LaScO3 (C2/m)

LaScO3 was modelled from LaLuO3 (C2/m; itself made from La2O3 by substitution) by replacing Lu by Sc.

How was it computed?
Structure relaxed by PBE in the program VASP. Also run on that structure: SCAN (VASP). Relaxed separately: the machine-learned potential MACE-MPA-0.

Computing times, on virtual CPUs of a shared server
Method | k-points | One run
PBE (VASP) | 7×5×7 | 5.4 min on 2 CPUs
SCAN (VASP) | 7×5×7 | 3.2 min on 12 CPUs
MACE-MPA-0 | n/a | under 1 s on 1 CPU
One run is the wall time to compute the 10-atom cell from scratch, at fixed geometry with those k-points, plus any analysis of its bands, orbitals and charges, which differs between methods.

A machine-learned potential finds that this structure, once disturbed, distorts and gains at least 43 meV per atom.

Where are the atoms?
Monoclinic, C2/m (No. 12), with a = 13.250 Å, b = 3.801 Å, c = 6.317 Å, β = 115.4°
O 4i (0.3240, 0, 0.026), 2a (0, 0, 0), 4i (0.1825, 0, 0.550), 2d (0, 1/2, 1/2)
La 4i (0.6119, 0, 0.300)
Sc 4i (0.1469, 0, 0.823)

La has 7 O at 2.33 to 2.64 Å; Sc has 5 O at 1.98 to 2.63 Å.

What does the calculation predict?
Property | Method and value
Band gap (eV) | PBE gives 3.73, SCAN gives 4.12
Formation energy (eV/atom) | PBE gives −3.383, MACE-MPA-0 gives −3.531
Volume per atom (Å³) | PBE gives 14.38, MACE-MPA-0 gives 14.31
Bulk modulus (GPa) | MACE-MPA-0 gives 111

In PBE the gap is indirect; the valence edge is mainly O p.

What has been measured?
A sample of this composition has been made, with a cell that fits Pnma (Nomura (n.d.)).

What is known of its stability?
At 0 K, MACE-MPA-0 finds it unstable, with imaginary vibration at the zone centre (down to 148i cm⁻¹).